Relaxed structures: Sr3MgIn2

In Sr3MgIn2, every Mg atom was replaced by Al, Zn or Cd. Each began in the structure of Sr3MgIn2, and the atoms and the lattice relaxed within its symmetry.

Sr3MgIn2 (P4/mmm), relaxed in r2SCAN (our DFT code):
{"group": "P4/mmm", "cell": {"a": 4.069, "c": 12.523}, "sites": [["In", "2h", 0.5, 0.5, 0.1656], ["Mg", "1d", 0.5, 0.5, 0.5], ["Sr", "1a", 0, 0, 0], ["Sr", "2g", 0, 0, 0.3222]]}

Sr3MgIn2 (P4/mmm), relaxed in PBEsol (our DFT code):
{"group": "P4/mmm", "cell": {"a": 4.021, "c": 12.284}, "sites": [["In", "2h", 0.5, 0.5, 0.1638], ["Mg", "1d", 0.5, 0.5, 0.5], ["Sr", "1a", 0, 0, 0], ["Sr", "2g", 0, 0, 0.322]]}

Sr3MgIn2 (P4/mmm), relaxed in SG4 (VASP):
{"group": "P4/mmm", "cell": {"a": 4.033, "c": 12.332}, "sites": [["In", "2h", 0.5, 0.5, 0.1634], ["Mg", "1d", 0.5, 0.5, 0.5], ["Sr", "1a", 0, 0, 0], ["Sr", "2g", 0, 0, 0.3223]]}

Sr3MgIn2 (P4/mmm), relaxed in r2SCAN+D4 (our DFT code):
{"group": "P4/mmm", "cell": {"a": 4.053, "c": 12.508}, "sites": [["In", "2h", 0.5, 0.5, 0.1655], ["Mg", "1d", 0.5, 0.5, 0.5], ["Sr", "1a", 0, 0, 0], ["Sr", "2g", 0, 0, 0.3224]]}

Sr3MgIn2 (P4/mmm), relaxed in HSE06 (our DFT code):
{"group": "P4/mmm", "cell": {"a": 4.117, "c": 12.35}, "sites": [["In", "2h", 0.5, 0.5, 0.1617], ["Mg", "1d", 0.5, 0.5, 0.5], ["Sr", "1a", 0, 0, 0], ["Sr", "2g", 0, 0, 0.3219]]}

Sr3AlIn2 (P4/mmm), unstable to distortion according to a learned potential, relaxed in PBEsol (our DFT code):
{"group": "P4/mmm", "cell": {"a": 3.957, "c": 11.927}, "sites": [["Al", "1d", 0.5, 0.5, 0.5], ["In", "2h", 0.5, 0.5, 0.1729], ["Sr", "1a", 0, 0, 0], ["Sr", "2g", 0, 0, 0.3411]]}

Sr3AlIn2 (P4/mmm), unstable to distortion according to a learned potential, relaxed in SG4 (VASP):
{"group": "P4/mmm", "cell": {"a": 3.964, "c": 11.973}, "sites": [["Al", "1d", 0.5, 0.5, 0.5], ["In", "2h", 0.5, 0.5, 0.1729], ["Sr", "1a", 0, 0, 0], ["Sr", "2g", 0, 0, 0.3414]]}

Sr3AlIn2 (P4/mmm), unstable to distortion according to a learned potential, relaxed in HSE06 (our DFT code):
{"group": "P4/mmm", "cell": {"a": 4.079, "c": 11.808}, "sites": [["Al", "1d", 0.5, 0.5, 0.5], ["In", "2h", 0.5, 0.5, 0.1721], ["Sr", "1a", 0, 0, 0], ["Sr", "2g", 0, 0, 0.3399]]}

Sr3ZnIn2 (P4/mmm), relaxed in PBEsol (our DFT code):
{"group": "P4/mmm", "cell": {"a": 3.856, "c": 12.386}, "sites": [["In", "2h", 0.5, 0.5, 0.1743], ["Sr", "1a", 0, 0, 0], ["Sr", "2g", 0, 0, 0.3459], ["Zn", "1d", 0.5, 0.5, 0.5]]}

Sr3ZnIn2 (P4/mmm), relaxed in SG4 (VASP):
{"group": "P4/mmm", "cell": {"a": 3.867, "c": 12.429}, "sites": [["In", "2h", 0.5, 0.5, 0.1741], ["Sr", "1a", 0, 0, 0], ["Sr", "2g", 0, 0, 0.3455], ["Zn", "1d", 0.5, 0.5, 0.5]]}

Sr3ZnIn2 (P4/mmm), relaxed in HSE06 (our DFT code):
{"group": "P4/mmm", "cell": {"a": 4.047, "c": 12.05}, "sites": [["In", "2h", 0.5, 0.5, 0.1672], ["Sr", "1a", 0, 0, 0], ["Sr", "2g", 0, 0, 0.3381], ["Zn", "1d", 0.5, 0.5, 0.5]]}

Sr3CdIn2 (P4/mmm), relaxed in PBEsol (our DFT code):
{"group": "P4/mmm", "cell": {"a": 3.983, "c": 12.076}, "sites": [["Cd", "1d", 0.5, 0.5, 0.5], ["In", "2h", 0.5, 0.5, 0.1666], ["Sr", "1a", 0, 0, 0], ["Sr", "2g", 0, 0, 0.3341]]}

Sr3CdIn2 (P4/mmm), relaxed in SG4 (VASP):
{"group": "P4/mmm", "cell": {"a": 3.995, "c": 12.121}, "sites": [["Cd", "1d", 0.5, 0.5, 0.5], ["In", "2h", 0.5, 0.5, 0.166], ["Sr", "1a", 0, 0, 0], ["Sr", "2g", 0, 0, 0.3335]]}

Sr3CdIn2 (P4/mmm), relaxed in r2SCAN+D4 (our DFT code):
{"group": "P4/mmm", "cell": {"a": 4.021, "c": 12.25}, "sites": [["Cd", "1d", 0.5, 0.5, 0.5], ["In", "2h", 0.5, 0.5, 0.1679], ["Sr", "1a", 0, 0, 0], ["Sr", "2g", 0, 0, 0.3339]]}

Sr3CdIn2 (P4/mmm), relaxed in HSE06 (our DFT code):
{"group": "P4/mmm", "cell": {"a": 4.119, "c": 11.958}, "sites": [["Cd", "1d", 0.5, 0.5, 0.5], ["In", "2h", 0.5, 0.5, 0.1625], ["Sr", "1a", 0, 0, 0], ["Sr", "2g", 0, 0, 0.3307]]}

Sr3ZnIn2 (P4/mmm), held on the lattice of Sr3MgIn2, relaxed in r2SCAN (our DFT code):
{"group": "P4/mmm", "cell": {"a": 4.067, "c": 12.535}, "sites": [["In", "2h", 0.5, 0.5, 0.172], ["Sr", "1a", 0, 0, 0], ["Sr", "2g", 0, 0, 0.342], ["Zn", "1d", 0.5, 0.5, 0.5]]}

Sr3ZnIn2 (P4/mmm), held on the lattice of Sr3MgIn2, relaxed in PBEsol (our DFT code):
{"group": "P4/mmm", "cell": {"a": 4.021, "c": 12.284}, "sites": [["In", "2h", 0.5, 0.5, 0.1704], ["Sr", "1a", 0, 0, 0], ["Sr", "2g", 0, 0, 0.3417], ["Zn", "1d", 0.5, 0.5, 0.5]]}

Sr3ZnIn2 (P4/mmm), held on the lattice of Sr3MgIn2, relaxed in SG4 (VASP):
{"group": "P4/mmm", "cell": {"a": 4.033, "c": 12.332}, "sites": [["In", "2h", 0.5, 0.5, 0.1703], ["Sr", "1a", 0, 0, 0], ["Sr", "2g", 0, 0, 0.3414], ["Zn", "1d", 0.5, 0.5, 0.5]]}

Sr3ZnIn2 (P4/mmm), held on the lattice of Sr3MgIn2, relaxed in HSE06 (our DFT code):
{"group": "P4/mmm", "cell": {"a": 4.12, "c": 12.326}, "sites": [["In", "2h", 0.5, 0.5, 0.1668], ["Sr", "1a", 0, 0, 0], ["Sr", "2g", 0, 0, 0.3372], ["Zn", "1d", 0.5, 0.5, 0.5]]}
